Relaxed structures: HfTa2NbC4

Films of HfTa2NbC4 with (11-20) faces were cut to different thicknesses. Each has the bulk's composition, and bare surfaces. The in-plane lattice was held at the bulk's, and all atoms relaxed.

The (11-20) surface of HfTa2NbC4 (R3m), 4.8 Å film, relaxed in r2SCAN:
24
Lattice="10.578 -0.0011 0 -0.9593 5.435 0 0 0 16.1669" pbc="T T F"
C 5.357 0.075 6.498
C 2.296 1.247 6.485
C -0.478 2.709 6.489
C 7.259 4.113 6.497
Hf 3.36 3.419 6.558
Ta 9.15 0.666 6.685
Nb 6.297 2.056 6.692
Ta 0.433 4.732 6.682
Hf 3.842 0.69 8.083
C 7.754 1.361 8.083
Ta 0.966 1.995 8.083
C 4.802 2.777 8.083
Ta 8.649 3.39 8.083
C 1.897 4.027 8.083
Nb 5.766 4.803 8.083
C 9.592 5.412 8.083
Ta 9.15 0.666 9.482
Nb 6.297 2.056 9.474
Ta 0.433 4.732 9.484
Hf 3.36 3.419 9.609
C 5.357 0.075 9.668
C 2.296 1.247 9.682
C -0.478 2.709 9.678
C 7.259 4.113 9.67

The (11-20) surface of HfTa2NbC4 (R3m), 4.8 Å film, relaxed in PBEsol:
24
Lattice="10.5202 0.0002 0 -0.9533 5.4013 0 0 0 16.1669" pbc="T T F"
C 5.333 0.077 6.506
C 2.294 1.252 6.494
C 10.04 2.69 6.494
C 7.213 4.088 6.504
Hf 3.342 3.385 6.561
Ta 9.096 0.669 6.686
Nb 6.262 2.041 6.682
Ta 0.432 4.704 6.677
Hf 3.825 0.681 8.083
C 7.689 1.36 8.083
Ta 0.958 1.987 8.083
C 4.793 2.748 8.083
Ta 8.602 3.374 8.083
C 1.881 4.008 8.083
Nb 5.738 4.765 8.083
C 9.548 5.38 8.083
Ta 9.096 0.669 9.48
Nb 6.262 2.041 9.485
Ta 0.432 4.704 9.49
Hf 3.342 3.385 9.606
C 5.333 0.077 9.661
C 2.294 1.252 9.673
C 10.04 2.69 9.673
C 7.213 4.088 9.662

The (11-20) surface of HfTa2NbC4 (R3m), 6.3 Å film, relaxed in r2SCAN:
32
Lattice="10.578 -0.0011 0 -0.9593 5.435 0 0 0 17.7503" pbc="T T F"
C 5.381 0.077 6.489
C 2.3 1.262 6.493
C 10.078 2.708 6.531
Hf 3.365 3.402 6.519
C 7.261 4.13 6.526
Ta 9.14 0.671 6.726
Nb 6.274 2.014 6.697
Ta 0.45 4.764 6.714
Ta 0.96 2.025 7.944
Hf 3.85 0.678 8.029
C 4.819 2.74 7.988
Ta 8.645 3.396 7.976
C 1.892 4.05 8.003
Nb 5.776 4.768 7.967
C 7.722 1.358 8.059
C 9.615 5.427 8.076
C 2.371 1.333 9.747
C 10.094 2.71 9.674
Hf 3.371 3.396 9.721
C 7.243 4.076 9.691
C 5.298 0.023 9.762
Ta 9.125 0.679 9.774
Nb 6.255 2.051 9.784
Ta 0.481 4.742 9.806
Ta 0.93 2.046 11.037
Ta 8.661 3.389 11.024
Nb 5.795 4.732 11.054
Hf 3.845 0.684 11.231
C 7.741 1.412 11.225
C 9.598 5.425 11.219
C 4.901 2.794 11.261
C 1.82 3.979 11.258

The (11-20) surface of HfTa2NbC4 (R3m), 6.3 Å film, relaxed in PBEsol:
32
Lattice="10.5202 0.0002 0 -0.9533 5.4013 0 0 0 17.7503" pbc="T T F"
C 5.354 0.08 6.501
C 2.289 1.256 6.498
C 10.021 2.688 6.53
Hf 3.346 3.378 6.535
C 7.215 4.097 6.531
Ta 9.091 0.673 6.73
Nb 6.246 2.012 6.707
Ta 0.446 4.729 6.719
Hf 3.829 0.674 8.036
Ta 0.955 2.009 7.975
C 4.797 2.725 8.008
Ta 8.601 3.377 8.001
C 1.885 4.025 8.022
Nb 5.746 4.742 7.989
C 7.673 1.354 8.076
C 9.561 5.394 8.09
C 5.273 0.024 9.742
Ta 9.078 0.676 9.75
C 2.361 1.324 9.728
C 10.038 2.694 9.66
Hf 3.352 3.375 9.714
C 7.197 4.054 9.675
Nb 6.223 2.041 9.761
Ta 0.478 4.71 9.776
Ta 0.922 2.028 11.032
Ta 8.614 3.373 11.02
Nb 5.769 4.713 11.043
Hf 3.822 0.678 11.216
C 7.692 1.397 11.219
C 4.877 2.781 11.25
C 9.545 5.389 11.22
C 1.813 3.957 11.252

The (11-20) surface of HfTa2NbC4 (R3m), 7.9 Å film, relaxed in r2SCAN:
40
Lattice="10.578 -0.0011 0 -0.9593 5.435 0 0 0 19.3337" pbc="T T F"
C 5.369 0.054 6.499
C 2.291 1.262 6.497
C 10.085 2.711 6.521
Hf 3.358 3.409 6.526
C 7.262 4.11 6.511
Ta 9.145 0.667 6.726
Nb 6.305 2.066 6.691
Ta 0.432 4.738 6.7
Hf 3.847 0.684 8.018
Ta 0.978 2.004 7.985
C 4.832 2.752 7.997
Ta 8.65 3.389 8.002
C 1.882 4.044 8.02
Nb 5.75 4.798 7.966
C 7.729 1.368 8.064
C 9.604 5.419 8.083
C 5.315 0.018 9.667
Ta 9.132 0.673 9.667
C 2.35 1.342 9.667
Nb 6.308 2.064 9.667
C -0.472 2.704 9.667
Hf 3.372 3.4 9.667
C 7.247 4.084 9.667
Ta 0.431 4.725 9.667
Hf 3.847 0.684 11.316
C 7.729 1.368 11.269
Ta 0.978 2.004 11.349
C 4.832 2.752 11.337
Ta 8.65 3.389 11.332
C 1.882 4.044 11.314
C 9.604 5.419 11.251
Nb 5.75 4.798 11.368
Ta 9.145 0.667 12.608
Nb 6.305 2.066 12.642
Ta 0.432 4.738 12.634
C 5.369 0.054 12.835
C 2.291 1.262 12.837
C 10.085 2.711 12.812
Hf 3.358 3.409 12.807
C 7.262 4.11 12.823

The (11-20) surface of HfTa2NbC4 (R3m), 7.9 Å film, relaxed in PBEsol:
40
Lattice="10.5202 0.0002 0 -0.9533 5.4013 0 0 0 19.3337" pbc="T T F"
C 5.346 0.063 6.513
C 2.282 1.259 6.507
C 10.025 2.693 6.527
Hf 3.342 3.383 6.55
C 7.221 4.084 6.523
Ta 9.093 0.669 6.739
Nb 6.269 2.047 6.708
Ta 0.43 4.709 6.713
Hf 3.827 0.679 8.03
Ta 0.969 1.995 8.008
C 4.809 2.732 8.018
Ta 8.603 3.371 8.026
C 1.874 4.021 8.036
Nb 5.727 4.761 7.995
C 7.68 1.36 8.082
C 9.553 5.389 8.096
C 5.293 0.017 9.667
Ta 9.082 0.673 9.667
C 2.338 1.334 9.667
Nb 6.265 2.048 9.667
C -0.473 2.687 9.667
Hf 3.354 3.377 9.667
C 7.198 4.062 9.667
Ta 0.436 4.702 9.667
C 9.553 5.389 11.237
Hf 3.827 0.679 11.304
C 7.68 1.36 11.251
Ta 0.969 1.995 11.325
C 4.809 2.732 11.316
Ta 8.603 3.371 11.308
C 1.874 4.021 11.298
Nb 5.727 4.761 11.338
Ta 9.093 0.669 12.595
Nb 6.269 2.047 12.626
Ta 0.43 4.709 12.621
C 5.346 0.063 12.821
C 2.282 1.259 12.827
C 10.025 2.693 12.806
Hf 3.342 3.383 12.784
C 7.221 4.084 12.811
